Relaxed structures: ScNiNO

One point defect at a time was put into ScNiNO: N vacancy; H interstitial. The perfect cell has 32 atoms. Its lattice was held, and the atoms relaxed.

A neutral N vacancy in ScNiNO (Pmmm), 32-atom cell, spin-polarized, relaxed in PBEsol:
{"group": "Fmm2", "cell": {"a": 6.17, "b": 12.328, "c": 16.712}, "sites": [["N", "4a", 0, 0, 0.125], ["N", "4a", 0, 0, 0.3688], ["N", "4a", 0, 0, 0.8812], ["N", "8c", 0, 0.2486, 0.125], ["N", "8c", 0, 0.25, 0.875], ["Ni", "4a", 0, 0, 0.0013], ["Ni", "4a", 0, 0, 0.2487], ["Ni", "4a", 0, 0, 0.5008], ["Ni", "4a", 0, 0, 0.7492], ["Ni", "8c", 0, 0.247, 0.7501], ["Ni", "8c", 0, 0.2471, 0.4999], ["O", "16e", 0.2322, 0.1171, 0.5018], ["O", "16e", 0.2323, 0.1171, 0.7483], ["Sc", "16e", 0.2429, 0.1276, 0.125], ["Sc", "16e", 0.25, 0.1243, 0.375]]}

A neutral N vacancy in ScNiNO (Pmmm), 32-atom cell, spin-polarized, relaxed in r2SCAN:
{"group": "Fmmm", "cell": {"a": 6.206, "b": 12.413, "c": 16.964}, "sites": [["N", "4b", 0, 0, 0.5], ["N", "8c", 0, 0.25, 0.25], ["N", "8h", 0, 0.2494, 0.5], ["N", "8i", 0, 0, 0.2527], ["Ni", "8i", 0, 0, 0.1242], ["Ni", "8i", 0, 0, 0.3751], ["Ni", "16m", 0, 0.249, 0.1256], ["O", "32p", 0.2435, 0.1207, 0.1234], ["Sc", "16k", 0.25, 0.1242, 0.25], ["Sc", "16o", 0.2438, 0.1274, 0.5]]}

A neutral H interstitial in ScNiNO (Pmmm), 32-atom cell, spin-polarized, relaxed in PBEsol:
33
Lattice="-6.1698 0 0 -3.0849 -6.1642 0 3.0849 0 8.3561" pbc="T T T"
Ni -6.148 -6.15 0.008
Ni -9.233 -6.138 0.008
O -4.606 -4.597 0.005
O -4.606 -1.527 0.005
Ni -3.217 -3.062 0.206
N -6.154 -6.146 2.089
N -3.069 -6.142 2.089
Sc -7.693 -4.605 2.084
Sc -4.619 -4.613 2.099
N -6.154 -3.062 2.072
Sc -4.619 -1.511 2.099
Sc -1.524 -1.519 2.084
N -3.069 -3.062 2.176
Ni -6.105 -3.062 4.144
Ni -6.138 -6.138 4.166
Ni -3.053 -6.15 4.166
O -4.618 -4.611 4.174
O -1.487 -4.584 4.184
Ni -3.04 -3.062 4.197
O -4.618 -1.513 4.174
O -1.487 -1.54 4.184
Sc -4.531 -4.681 6.22
N 0.013 -3.062 6.228
Sc -4.531 -1.443 6.22
N -3.039 -6.15 6.267
N -6.124 -6.138 6.267
Sc -1.521 -4.612 6.269
N -3.056 -3.062 6.267
Sc -1.521 -1.512 6.269
H 0.712 -3.062 7.02
O -4.643 -4.579 8.34
O 1.527 -1.545 8.34
Ni -3.102 -3.062 8.354
